WMoTe4 (Pmmn)

The starting structure is that of MoTe2 (P6_3/mmc), with 1/2 of the Mo replaced by W in one ordered arrangement.

How was it computed?
Quantum ESPRESSO relaxed the cell in rev-vdW-DF2, with GBRV 1.5 ultrasoft PBE pseudopotentials, cutoffs of 50 Ry for the orbitals and 400 Ry for the density, and Gaussian smearing of 0.02 eV. That geometry also served for the hybrid HSE06@PBE (GPAW).

Computing times, on virtual CPUs of a shared server
Method | k-points | One run
rev-vdW-DF2 (Quantum ESPRESSO) | 7×2×4 | not given
GLLB-SC (GPAW) | 7×2×4 | 14 min on 2 CPUs
HSE06@PBE (GPAW) | 4×1×3 | 1.9 min on 4 CPUs
One run is the wall time to compute the 12-atom cell from scratch, at fixed geometry with those k-points, plus any analysis of its bands, orbitals and charges, which differs between methods.

The HSE06@PBE k-mesh misses a band edge, which was reached by a step of 0.27 eV along the rev-vdW-DF2 bands. Spin-orbit coupling is left out of the properties listed below, though the crystal holds Te and W.

Where are the atoms?
The crystal is orthorhombic (Pmmn). Its primitive cell in JSON:
{"lattice_angstrom": [[3.55, 0.0, 0.0], [0.0, 14.0992, 0.0], [0.0, 0.0, 6.1497]], "species": ["Mo", "Mo", "Te", "Te", "Te", "Te", "Te", "Te", "Te", "Te", "W", "W"], "fractional": [[0.0, 0.5, 0.9176], [0.5, 0.0, 0.0824], [0.0, 0.1292, 0.9171], [0.5, 0.6292, 0.0829], [0.5, 0.3708, 0.0829], [0.0, 0.8708, 0.9171], [0.5, 0.129, 0.416], [0.0, 0.629, 0.584], [0.0, 0.371, 0.584], [0.5, 0.871, 0.416], [0.5, 0.5, 0.4159], [0.0, 0.0, 0.5841]]}

What is known of its stability?
At 0 K, local-orbital optB88-vdW in the program CP2K finds no imaginary vibration at the zone centre.

What does the calculation predict?
Property | rev-vdW-DF2 | HSE06@PBE
Band gap (eV) | 0.72 | 1.15
Formation energy (eV/atom) | −0.122 | n/a
Volume per atom (Å³) | 25.65 | n/a

In rev-vdW-DF2 the gap is indirect; the valence edge is mainly Mo d and W d; the conduction edge is mainly W d and Mo d.